Relaxed structures: Au3Ag5In4

One point defect at a time was put into Au3Ag5In4: Au-on-Ag antisite (next to 6 Ag and 6 In); Ag vacancy (next to 12 Ag); In-on-Ag antisite (next to 12 Ag). The perfect cell has 48 atoms. Its lattice was held, and the atoms relaxed.

A neutral Au-on-Ag antisite (next to 6 Ag and 6 In) in Au3Ag5In4 (P3m1), 48-atom cell, relaxed in r2SCAN:
{"group": "P3m1", "cell": {"a": 6.361, "c": 26.856}, "sites": [["Ag", "1a", 0, 0, 0.5825], ["Ag", "1b", "1/3", "2/3", 0.1658], ["Ag", "1b", "1/3", "2/3", 0.6634], ["Ag", "1c", "2/3", "1/3", 0.7438], ["Ag", "3d", 0.0011, 0.5006, 0.5819], ["Ag", "3d", 0.0101, 0.505, 0.9171], ["Ag", "3d", 0.1643, 0.3287, 0.744], ["Ag", "3d", 0.3299, 0.1649, 0.1677], ["Ag", "3d", 0.3343, 0.1672, 0.6627], ["Au", "1a", 0, 0, 0.9174], ["Au", "1b", "1/3", "2/3", 0.335], ["Au", "1b", "1/3", "2/3", 0.5003], ["Au", "1c", "2/3", "1/3", 0.0871], ["Au", "3d", 0.1633, 0.3266, 0.0853], ["Au", "3d", 0.3303, 0.1651, 0.5009], ["Au", "3d", 0.338, 0.169, 0.3356], ["In", "1a", 0, 0, 0.2534], ["In", "1b", "1/3", "2/3", 0.0051], ["In", "1b", "1/3", "2/3", 0.8286], ["In", "1c", "2/3", "1/3", 0.4203], ["In", "3d", 0.0006, 0.5003, 0.2516], ["In", "3d", 0.1666, 0.3332, 0.4186], ["In", "3d", 0.3334, 0.1667, 0.8314], ["In", "3d", 0.335, 0.1675, 0.0023]]}

A neutral Au-on-Ag antisite (next to 6 Ag and 6 In) in Au3Ag5In4 (P3m1), 48-atom cell, relaxed in PBEsol:
{"group": "P3m1", "cell": {"a": 6.189, "c": 27.205}, "sites": [["Ag", "1a", 0, 0, 0.5833], ["Ag", "1b", "1/3", "2/3", 0.1663], ["Ag", "1b", "1/3", "2/3", 0.664], ["Ag", "1c", "2/3", "1/3", 0.744], ["Ag", "3d", 0.0001, 0.5001, 0.5835], ["Ag", "3d", 0.0036, 0.5018, 0.9164], ["Ag", "3d", 0.1659, 0.3317, 0.7445], ["Ag", "3d", 0.3317, 0.1658, 0.1669], ["Ag", "3d", 0.3328, 0.1664, 0.6637], ["Au", "1a", 0, 0, 0.9166], ["Au", "1b", "1/3", "2/3", 0.3351], ["Au", "1b", "1/3", "2/3", 0.5023], ["Au", "1c", "2/3", "1/3", 0.0864], ["Au", "3d", 0.1658, 0.3315, 0.0853], ["Au", "3d", 0.3336, 0.1668, 0.335], ["Au", "3d", 0.3338, 0.1669, 0.5022], ["In", "1a", 0, 0, 0.251], ["In", "1b", "1/3", "2/3", 0.0027], ["In", "1b", "1/3", "2/3", 0.8292], ["In", "1c", "2/3", "1/3", 0.4194], ["In", "3d", 0.0002, 0.5001, 0.2507], ["In", "3d", 0.1666, 0.3333, 0.4195], ["In", "3d", 0.3333, 0.1667, 0.8304], ["In", "3d", 0.3342, 0.1671, 0.0019]]}

A neutral Ag vacancy (next to 12 Ag) in Au3Ag5In4 (P3m1), 48-atom cell, relaxed in r2SCAN:
{"group": "P3m1", "cell": {"a": 6.361, "c": 26.856}, "sites": [["Ag", "1a", 0, 0, 0.1672], ["Ag", "1b", "1/3", "2/3", 0.7421], ["Ag", "1c", "2/3", "1/3", 0.5831], ["Ag", "1c", "2/3", "1/3", 0.916], ["Ag", "3d", 0.1623, 0.3247, 0.5839], ["Ag", "3d", 0.1678, 0.3357, 0.9158], ["Ag", "3d", 0.3153, 0.1576, 0.7404], ["Ag", "3d", 0.5002, 0.0004, 0.6625], ["Ag", "3d", 0.5007, 0.0013, 0.1679], ["Au", "1a", 0, 0, 0.336], ["Au", "1a", 0, 0, 0.5019], ["Au", "1b", "1/3", "2/3", 0.0863], ["Au", "3d", 0.0025, 0.5013, 0.3369], ["Au", "3d", 0.3353, 0.1677, 0.0859], ["Au", "3d", 0.5001, 0.0002, 0.5025], ["In", "1a", 0, 0, 0.0032], ["In", "1a", 0, 0, 0.8295], ["In", "1b", "1/3", "2/3", 0.421], ["In", "1c", "2/3", "1/3", 0.2536], ["In", "3d", 0.0004, 0.5002, 0.0029], ["In", "3d", 0.1669, 0.3338, 0.2526], ["In", "3d", 0.3334, 0.1667, 0.4201], ["In", "3d", 0.5004, 0.0008, 0.8275]]}

A neutral Ag vacancy (next to 12 Ag) in Au3Ag5In4 (P3m1), 48-atom cell, relaxed in PBEsol:
{"group": "P3m1", "cell": {"a": 6.189, "c": 27.205}, "sites": [["Ag", "1a", 0, 0, 0.1669], ["Ag", "1b", "1/3", "2/3", 0.7431], ["Ag", "1c", "2/3", "1/3", 0.5843], ["Ag", "1c", "2/3", "1/3", 0.9156], ["Ag", "3d", 0.0001, 0.5001, 0.6636], ["Ag", "3d", 0.1645, 0.3289, 0.585], ["Ag", "3d", 0.1672, 0.3344, 0.9153], ["Ag", "3d", 0.323, 0.1615, 0.7418], ["Ag", "3d", 0.5003, 0.0006, 0.167], ["Au", "1a", 0, 0, 0.3358], ["Au", "1a", 0, 0, 0.5037], ["Au", "1b", "1/3", "2/3", 0.0858], ["Au", "3d", 0.0007, 0.5004, 0.336], ["Au", "3d", 0.3329, 0.1664, 0.0856], ["Au", "3d", 0.5001, 0.0002, 0.5035], ["In", "1a", 0, 0, 0.0015], ["In", "1a", 0, 0, 0.8286], ["In", "1b", "1/3", "2/3", 0.4209], ["In", "1c", "2/3", "1/3", 0.2516], ["In", "3d", 0.0002, 0.5001, 0.002], ["In", "3d", 0.1666, 0.3333, 0.2513], ["In", "3d", 0.3333, 0.1667, 0.4205], ["In", "3d", 0.5002, 0.0004, 0.828]]}

A neutral In-on-Ag antisite (next to 12 Ag) in Au3Ag5In4 (P3m1), 48-atom cell, relaxed in r2SCAN:
{"group": "P3m1", "cell": {"a": 6.361, "c": 26.856}, "sites": [["Ag", "1a", 0, 0, 0.1676], ["Ag", "1b", "1/3", "2/3", 0.7451], ["Ag", "1c", "2/3", "1/3", 0.581], ["Ag", "1c", "2/3", "1/3", 0.9179], ["Ag", "3d", 0.0002, 0.5001, 0.6631], ["Ag", "3d", 0.0003, 0.5001, 0.1675], ["Ag", "3d", 0.1663, 0.3325, 0.9178], ["Ag", "3d", 0.1695, 0.339, 0.581], ["Ag", "3d", 0.3371, 0.1685, 0.7452], ["Au", "1a", 0, 0, 0.335], ["Au", "1a", 0, 0, 0.5003], ["Au", "1b", "1/3", "2/3", 0.0862], ["Au", "3d", 0.3331, 0.1666, 0.0862], ["Au", "3d", 0.5, 0.0001, 0.4995], ["Au", "3d", 0.5008, 0.0016, 0.3347], ["In", "1a", 0, 0, 0.0038], ["In", "1a", 0, 0, 0.6622], ["In", "1a", 0, 0, 0.831], ["In", "1b", "1/3", "2/3", 0.4174], ["In", "1c", "2/3", "1/3", 0.2515], ["In", "3d", 0.0001, 0.5001, 0.0038], ["In", "3d", 0.1667, 0.3335, 0.2519], ["In", "3d", 0.333, 0.1665, 0.4182], ["In", "3d", 0.5, 0.0001, 0.8315]]}

A neutral In-on-Ag antisite (next to 12 Ag) in Au3Ag5In4 (P3m1), 48-atom cell, relaxed in PBEsol:
{"group": "P3m1", "cell": {"a": 6.189, "c": 27.205}, "sites": [["Ag", "1a", 0, 0, 0.1668], ["Ag", "1b", "1/3", "2/3", 0.7454], ["Ag", "1c", "2/3", "1/3", 0.5828], ["Ag", "1c", "2/3", "1/3", 0.9169], ["Ag", "3d", 0.0002, 0.5001, 0.664], ["Ag", "3d", 0.1663, 0.3326, 0.9169], ["Ag", "3d", 0.1693, 0.3386, 0.5824], ["Ag", "3d", 0.3372, 0.1686, 0.7456], ["Ag", "3d", 0.5, 0.0001, 0.1668], ["Au", "1a", 0, 0, 0.3346], ["Au", "1a", 0, 0, 0.5019], ["Au", "1b", "1/3", "2/3", 0.0856], ["Au", "3d", 0.3329, 0.1665, 0.0856], ["Au", "3d", 0.5001, 0.0002, 0.3346], ["Au", "3d", 0.5007, 0.0015, 0.5012], ["In", "1a", 0, 0, 0.0024], ["In", "1a", 0, 0, 0.6633], ["In", "1a", 0, 0, 0.8306], ["In", "1b", "1/3", "2/3", 0.4187], ["In", "1c", "2/3", "1/3", 0.2506], ["In", "3d", 0, 0.5, 0.0025], ["In", "3d", 0.0001, 0.5001, 0.8311], ["In", "3d", 0.1666, 0.3333, 0.2506], ["In", "3d", 0.3328, 0.1664, 0.4188]]}
